Computed properties of SrTiO2 (R3m)

SrTiO2 was modelled from SrZrO2 (R3m; itself made from GdO by substitution) by replacing Zr by Ti.

The geometry is from r2SCAN (VASP, 520 eV cutoff) under symmetry constraints. Values from PBEsol (VASP) and the machine-learned potential MACE-MPA-0 follow a separate relaxation.

Computing times, on virtual CPUs of a shared Intel Xeon server
Method | k-points | One run
r2SCAN (VASP) | 12×12×12 | 8.8 min on 2 CPUs
PBEsol (VASP) | 12×12×12 | 2.7 min on 2 CPUs
MACE-MPA-0 | n/a | under 1 s on 1 CPU
One run is the wall time to compute the 4-atom cell from scratch, at fixed geometry with those k-points, plus any analysis of its bands, orbitals and charges, which differs between methods.

A machine-learned potential finds that this structure, once disturbed, distorts and gains at least 226 meV per atom. Under r2SCAN, the cell relaxed in another spin state than its last run found. The relaxed state has a net moment of 1.3 μB per cell, against 0.0, and lies 0.181 eV per cell lower. The last r2SCAN run on this cell left a force of 0.40 eV/Å and a stress of 1.2 GPa, so it isn't at rest in the electronic state that this run found. r2SCAN often misses the gap of magnetic compounds like this one. The Fermi velocity is from interpolated bands, which at times puts it 10 to 20% too low. The density of states is a broadened average over interpolated bands, and can be 20% or more from the value at the Fermi level itself. The spins were started parallel, and another order may lie lower.

The crystal is trigonal (R3m). Its primitive cell in fractional coordinates:
a, b, c = 3.536, 3.536, 6.424 Å; α, β, γ = 90°, 105.97°, 120°
O 0.6991 0.8496 0.5487
O 0.8036 0.4018 0.2054
Sr 0.9917 0.9959 0.9876
Ti 0.0056 0.5028 0.5083

Property | r2SCAN | PBEsol | MACE-MPA-0
Formation energy (eV/atom) | −2.426 | n/a | −2.437
Spin moment per atom (μB) | 0.00 | 0.25 | n/a
Volume per atom (Å³) | 16.49 | n/a | 16.75
Bulk modulus (GPa) | n/a | n/a | 80
Density of states at E_F (states/eV per atom) | 0.78 | 0.64 | n/a
Mean Fermi velocity (10⁵ m/s) | 2.0 | 2.3 | n/a

It has no band gap in r2SCAN, and the states at the Fermi level are mainly Ti d.

At 0 K, MACE-MPA-0 finds it unstable, with imaginary vibration in a supercell of 32 atoms (down to 108i cm⁻¹).